Computed properties of Cu2In3Au2 (C2/m)

Cu2In3Au2 was modelled from Cu2In3Sn2 (C2/m; itself made from In by substitution) by replacing Sn by Au.

Method
r2SCAN: meta-GGA DFT, gave the structure
PBEsol: plane-wave DFT, relaxed for itself
PET-MAD-S 1.6: machine-learned potential, relaxed for itself

Computing times, on virtual CPUs of a shared AMD EPYC server
Method | k-points | One run
r2SCAN | 11×11×5 | 2.8 min on 1 CPU
PBEsol | 11×11×5 | 1.8 min on 1 CPU
HSE06 | 9×9×4 | 67 s on 8 CPUs
HSE12 | 9×9×4 | 69 s on 8 CPUs
PET-MAD-S 1.6 | n/a | under 1 s on 1 CPU
One run is the wall time to compute the 7-atom cell from scratch, at fixed geometry with those k-points, plus any analysis of its bands, orbitals and charges, which differs between methods.

The density of states is a broadened average over interpolated bands, and can be 20% or more from the value at the Fermi level itself.

Structure
The crystal is monoclinic (C2/m). Its primitive cell in POSCAR format:
Cu2In3Au2
1.0
6.4077 -1.5216 0.2435
6.4077 1.5216 0.2435
-0.3203 0 6.6083
Cu In Au
2 3 2
Direct
0.9519 0.9519 0.6738
0.0481 0.0481 0.3262
0.5 0.5 0
0.6376 0.6376 0.6212
0.3624 0.3624 0.3788
0.2934 0.2934 0.825
0.7066 0.7066 0.175

Stability
At 0 K, PBEsol finds no imaginary vibration at the zone centre.

Properties
Property | r2SCAN | PBEsol | PET-MAD-S 1.6
Formation energy (eV/atom) | −0.056 | −0.037 | −0.063
Volume per atom (Å³) | 18.44 | 17.98 | 18.42
Bulk modulus (GPa) | n/a | 102 | 86
Density of states at E_F (states/eV per atom) | 0.31 | 0.33 | n/a
Highest phonon at Γ (cm⁻¹) | n/a | 195 | 206

It has no band gap in r2SCAN. It has none in HSE06 or HSE12 either.